Relaxed structures: Mn3Ge2

In Mn3Ge2, a fraction x of the Ge atoms was replaced by Si. Every composition used one cell of 10 atoms with 4 of these sites, and the atoms and the lattice relaxed.

Mn6SiGe3 (R3m), spin-polarized, relaxed in PBEsol (Quantum ESPRESSO):
{"group": "R3m", "cell": {"a": 4.959, "c": 18.05}, "sites": [["Ge", "3a", 0, 0, 0.3334], ["Ge", "3a", 0, 0, 0.6661], ["Ge", "3a", 0, 0, 0.8927], ["Mn", "9b", 0.0036, 0.5018, 0.1106], ["Mn", "9b", 0.1683, 0.3366, 0.2215], ["Si", "3a", 0, 0, 0.1117]]}

Mn3SiGe (R-3m), spin-polarized, relaxed in PBEsol (Quantum ESPRESSO):
{"group": "R-3m", "cell": {"a": 4.923, "c": 18.114}, "sites": [["Ge", "6c", 0, 0, 0.3337], ["Mn", "18h", 0.0028, 0.5014, 0.1112], ["Si", "6c", 0, 0, 0.1121]]}

Mn3Si2 (R-3m), spin-polarized, relaxed in r2SCAN (VASP):
{"group": "R-3m", "cell": {"a": 5.079, "c": 18.526}, "sites": [["Mn", "18h", 0.0014, 0.5007, 0.8955], ["Si", "6c", 0, 0, 0.1171], ["Si", "6c", 0, 0, 0.332]]}
